Relaxed structures: CaZrO3

A uniaxial stress strained CaZrO3 along [010]. Positive strain is tensile. The atoms and the rest of the lattice relaxed, so that the only stress is the imposed one.

CaZrO3 (Pnma), relaxed in r2SCAN (VASP):
{"group": "Pnma", "cell": {"a": 5.78, "b": 8.022, "c": 5.589}, "sites": [["Ca", "4c", 0.0518, 0.25, 0.4862], ["O", "4c", 0.0409, 0.75, 0.1068], ["O", "8d", 0.2007, 0.5567, 0.6982], ["Zr", "4a", 0, 0, 0]]}

CaZrO3 (Pnma), relaxed in WC (Quantum ESPRESSO):
{"group": "Pnma", "cell": {"a": 5.752, "b": 7.984, "c": 5.559}, "sites": [["Ca", "4c", 0.0519, 0.25, 0.4859], ["O", "4c", 0.0425, 0.75, 0.1095], ["O", "8d", 0.2, 0.5584, 0.6974], ["Zr", "4a", 0, 0, 0]]}

CaZrO3 (Pnma), relaxed in MS0 (VASP):
{"group": "Pnma", "cell": {"a": 5.791, "b": 8.034, "c": 5.601}, "sites": [["Ca", "4c", 0.0522, 0.25, 0.4847], ["O", "4c", 0.04, 0.75, 0.1056], ["O", "8d", 0.2026, 0.5564, 0.7002], ["Zr", "4a", 0, 0, 0]]}

CaZrO3 (Pnma), -1.6% uniaxial strain along [010], relaxed in r2SCAN (VASP):
{"group": "Pnma", "cell": {"a": 5.798, "b": 7.894, "c": 5.611}, "sites": [["Ca", "4c", 0.0523, 0.25, 0.4867], ["O", "4c", 0.0426, 0.75, 0.1105], ["O", "8d", 0.2016, 0.5572, 0.6993], ["Zr", "4a", 0, 0, 0]]}

CaZrO3 (Pnma), -1.6% uniaxial strain along [010], relaxed in PBEsol (VASP):
{"group": "Pnma", "cell": {"a": 5.77, "b": 7.853, "c": 5.581}, "sites": [["Ca", "4c", 0.0524, 0.25, 0.4863], ["O", "4c", 0.0437, 0.75, 0.1127], ["O", "8d", 0.2012, 0.5585, 0.699], ["Zr", "4a", 0, 0, 0]]}

CaZrO3 (Pnma), -0.8% uniaxial strain along [010], relaxed in r2SCAN (VASP):
{"group": "Pnma", "cell": {"a": 5.789, "b": 7.958, "c": 5.6}, "sites": [["Ca", "4c", 0.052, 0.25, 0.4864], ["O", "4c", 0.0417, 0.75, 0.1085], ["O", "8d", 0.2012, 0.557, 0.6987], ["Zr", "4a", 0, 0, 0]]}

CaZrO3 (Pnma), -0.8% uniaxial strain along [010], relaxed in PBEsol (VASP):
{"group": "Pnma", "cell": {"a": 5.76, "b": 7.917, "c": 5.57}, "sites": [["Ca", "4c", 0.0521, 0.25, 0.4861], ["O", "4c", 0.0428, 0.75, 0.1107], ["O", "8d", 0.2008, 0.5582, 0.6984], ["Zr", "4a", 0, 0, 0]]}

CaZrO3 (Pnma), +0.8% uniaxial strain along [010], relaxed in r2SCAN (VASP):
{"group": "Pnma", "cell": {"a": 5.771, "b": 8.086, "c": 5.578}, "sites": [["Ca", "4c", 0.0515, 0.25, 0.4859], ["O", "4c", 0.0402, 0.75, 0.1051], ["O", "8d", 0.2003, 0.5565, 0.6976], ["Zr", "4a", 0, 0, 0]]}

CaZrO3 (Pnma), +0.8% uniaxial strain along [010], relaxed in PBEsol (VASP):
{"group": "Pnma", "cell": {"a": 5.743, "b": 8.045, "c": 5.547}, "sites": [["Ca", "4c", 0.0516, 0.25, 0.4856], ["O", "4c", 0.0412, 0.75, 0.107], ["O", "8d", 0.1999, 0.5578, 0.6971], ["Zr", "4a", 0, 0, 0]]}

CaZrO3 (Pnma), +1.6% uniaxial strain along [010], relaxed in r2SCAN (VASP):
{"group": "Pnma", "cell": {"a": 5.762, "b": 8.15, "c": 5.566}, "sites": [["Ca", "4c", 0.0513, 0.25, 0.4855], ["O", "4c", 0.0396, 0.75, 0.1035], ["O", "8d", 0.1999, 0.5563, 0.697], ["Zr", "4a", 0, 0, 0]]}

CaZrO3 (Pnma), +1.6% uniaxial strain along [010], relaxed in PBEsol (VASP):
{"group": "Pnma", "cell": {"a": 5.734, "b": 8.109, "c": 5.535}, "sites": [["Ca", "4c", 0.0514, 0.25, 0.4853], ["O", "4c", 0.0406, 0.75, 0.1053], ["O", "8d", 0.1994, 0.5576, 0.6965], ["Zr", "4a", 0, 0, 0]]}

CaZrO3 (Pnma), +1.6% uniaxial strain along [010], relaxed in WC (Quantum ESPRESSO):
{"group": "Pnma", "cell": {"a": 5.735, "b": 8.112, "c": 5.536}, "sites": [["Ca", "4c", 0.0514, 0.25, 0.4854], ["O", "4c", 0.0411, 0.75, 0.106], ["O", "8d", 0.1991, 0.5579, 0.6961], ["Zr", "4a", 0, 0, 0]]}

CaZrO3 (Pnma), +1.6% uniaxial strain along [010], relaxed in MS0 (VASP):
{"group": "Pnma", "cell": {"a": 5.773, "b": 8.163, "c": 5.579}, "sites": [["Ca", "4c", 0.0519, 0.25, 0.4844], ["O", "4c", 0.0388, 0.75, 0.1024], ["O", "8d", 0.2017, 0.556, 0.6991], ["Zr", "4a", 0, 0, 0]]}

CaZrO3 (Pnma), +1.6% uniaxial strain along [010], other dimensions held, relaxed in r2SCAN (VASP):
{"group": "Pnma", "cell": {"a": 5.78, "b": 8.15, "c": 5.589}, "sites": [["Ca", "4c", 0.0507, 0.25, 0.4859], ["O", "4c", 0.0393, 0.75, 0.103], ["O", "8d", 0.2006, 0.5558, 0.698], ["Zr", "4a", 0, 0, 0]]}

CaZrO3 (Pnma), +1.6% uniaxial strain along [010], other dimensions held, relaxed in PBEsol (VASP):
{"group": "Pnma", "cell": {"a": 5.751, "b": 8.109, "c": 5.558}, "sites": [["Ca", "4c", 0.0508, 0.25, 0.4855], ["O", "4c", 0.0405, 0.75, 0.1052], ["O", "8d", 0.2002, 0.5573, 0.6975], ["Zr", "4a", 0, 0, 0]]}
